CdHg3Zn2O6 (P3m1)

CdHg3Zn2O6 was built from CdHg3Zn2Te6 (P3m1; itself made from ZnTe by substitution) by replacing Te by O.

r2SCAN: meta-GGA DFT (VASP), gave the structure
PBEsol: plane-wave DFT (VASP), relaxed for itself
SevenNet-l3i5: machine-learned potential, relaxed for itself

Computing times, on virtual CPUs of a shared Intel Xeon server
Method | k-points | One run
r2SCAN (VASP) | 9×9×2 | not given
r2SCAN (GPAW) | 9×9×2 | 9.6 min on 8 CPUs
PBEsol (VASP) | 9×9×2 | not given
LAK (VASP) | 9×9×2 | not given
SevenNet-l3i5 | n/a | under 1 s on 1 CPU
One run is the wall time to compute the 12-atom cell from scratch, at fixed geometry with those k-points, plus any analysis of its bands, orbitals and charges, which differs between methods.

The crystal is trigonal (P3m1). Its primitive cell in extended XYZ format, in Å:
12
Lattice="3.4248 0 0 -1.7124 -2.966 0 0 0 -18.0645" pbc="T T T"
Zn 0 0 -15.006
Zn 0 -1.977 -6.071
Cd 0 0 -8.853
O 0 -1.977 -15.585
O 0 0 -13.093
O 0 -1.977 -9.781
O 0 0 -6.675
O 0 -1.977 -4.158
O 0 0 -0.861
Hg 0 -1.977 -17.804
Hg 0 -1.977 -11.976
Hg 0 0 -3.039

Zn has 4 O at 1.91 to 2.07 Å; Cd has 4 O at 2.18 Å; Hg has 4 O at 2.18 to 2.27 Å.

At 0 K, SevenNet-l3i5 finds a vibration that is very soft or unstable.

Property | Method and value
Formation energy (eV/atom) | r2SCAN gives −0.808, PBEsol gives −0.730, SevenNet-l3i5 gives −0.675
Volume per atom (Å³) | r2SCAN gives 15.29, PBEsol gives 15.13, SevenNet-l3i5 gives 16.11

It has no band gap in r2SCAN.